Monoclinic WTiZr2S8 from first principles

This crystal was built from WTiSn2S8 (C2/m; itself made from SnS2 by substitution) by replacing Sn by Zr.

How was it computed?
We optimised the atoms and lattice with plane-wave r2SCAN, keeping the symmetry. For comparison we relaxed it with the hybrid HSE06 and PBEsol.

Computing times, on virtual CPUs of a shared AMD EPYC server
Method | k-points | One run
r2SCAN | 6×6×6 | 2.1 min on 1 CPU
PBEsol | 6×6×6 | 65 s on 1 CPU
r2SCAN+D3(BJ)-ATM | 6×6×6 | 84 s on 1 CPU
HSE06 | 6×6×6 | 72 s on 8 CPUs
HSEsol | 6×6×6 | 69 s on 8 CPUs
PBEsol+DMFT (w2dynamics) | 6×6×6 | not given
One run is the wall time to compute the 12-atom cell from scratch, at fixed geometry with those k-points, plus any analysis of its bands, orbitals and charges, which differs between methods. DMFT's k-points and times are for primitive cells, which can have fewer atoms, and one run covers its bands and all the iterations of its loop.

The formation energy's elemental references include the S8 molecule. HSE06 tends to make a metal's bands too wide and its moments too large, so a GGA is often nearer to measurement. The density of states is a broadened average over interpolated bands, and can be 20% or more from the value at the Fermi level itself.

What does the calculation predict?
Formation energy (eV/atom): r2SCAN gives −1.392, HSE06 gives −1.293, PBEsol gives −1.248
Volume per atom (Å³): r2SCAN gives 21.25, HSE06 gives 21.07, PBEsol gives 20.00
Bulk modulus (GPa): PBEsol gives 48
Density of states within 0.4 eV of E_F (states/eV per atom): r2SCAN gives 0.38, HSE06 gives 0.30, PBEsol gives 0.38
Shear modulus (GPa): PBEsol gives 31
Debye temperature from elasticity (K): PBEsol gives 317

It has no band gap in r2SCAN, and the states at the Fermi level are mainly W d and S p. It has none in HSE06 or HSEsol either. Dynamical mean-field theory (PBEsol+DMFT in w2dynamics; U = 3.7 eV and J = 0.57 eV on Ti d; a static U of 3 eV on S p) describes the paramagnet at 600 K. Such results depend on U and J, and some true Mott insulators stay metals. The paramagnet is a Fermi liquid. It has a mass enhancement of 1.0 and no large unscreened d moment.

What is known of its stability?
At 0 K, r2SCAN finds no imaginary vibration at the zone centre.

Where are the atoms?
The crystal is monoclinic (C2/m). Its primitive cell in POSCAR format:
WTiZr2S8
1.0
6.1569 -3.6913 0.066
6.1569 3.6913 0.066
-4.0369 0 5.5665
S Ti Zr W
8 1 2 1
Direct
0.2439 0.2439 0.7498
0.2301 0.7626 0.2441
0.2422 0.2422 0.2347
0.7626 0.2301 0.2441
0.7561 0.7561 0.2502
0.7699 0.2374 0.7559
0.7578 0.7578 0.7653
0.2374 0.7699 0.7559
0 0 0.5
0 0.5 0.5
0.5 0 0.5
0 0 0